V4ZrN5 (R-3m)

This crystal was built from Hf4ZrN5 (R-3m; itself made from HfN by substitution) by replacing Hf by V.

The geometry is from PBEsol (Quantum ESPRESSO, 45 Ry cutoff) under symmetry constraints. Values from the machine-learned potential PET-OMat-S follow a separate relaxation.

Computing times, on virtual CPUs of a shared server
Method | k-points | One run
PBEsol (Quantum ESPRESSO) | 11×11×11 | 4.1 min on 8 CPUs
PET-OMat-S | n/a | under 1 s on 1 CPU
One run is the wall time to compute the 10-atom cell from scratch, at fixed geometry with those k-points, plus any analysis of its bands, orbitals and charges, which differs between methods.

A machine-learned potential finds that this structure, once disturbed, distorts and gains at least 13 meV per atom. The density of states is a broadened average over interpolated bands, and can be 20% or more from the value at the Fermi level itself.

Formation energy (eV/atom): PBEsol gives −1.294, PET-OMat-S gives −1.133
Volume per atom (Å³): PBEsol gives 9.08, PET-OMat-S gives 9.43
Bulk modulus (GPa): PET-OMat-S gives 266
Density of states at E_F (states/eV per atom): PBEsol gives 0.70

It has no band gap in PBEsol, and the states at the Fermi level are mainly V d.

At 0 K, PET-OMat-S finds it unstable, with imaginary vibration in a supercell of 40 atoms (down to 127i cm⁻¹).

The crystal is trigonal, R-3m (No. 166, hexagonal axes), with a = 2.960 Å, c = 35.897 Å. Its sites are N 6c (0, 0, 0.3966), 6c (0, 0, 0.2062), 3a (0, 0, 0); Zr 3b (0, 0, 1/2); V 6c (0, 0, 0.3021), 6c (0, 0, 0.0964).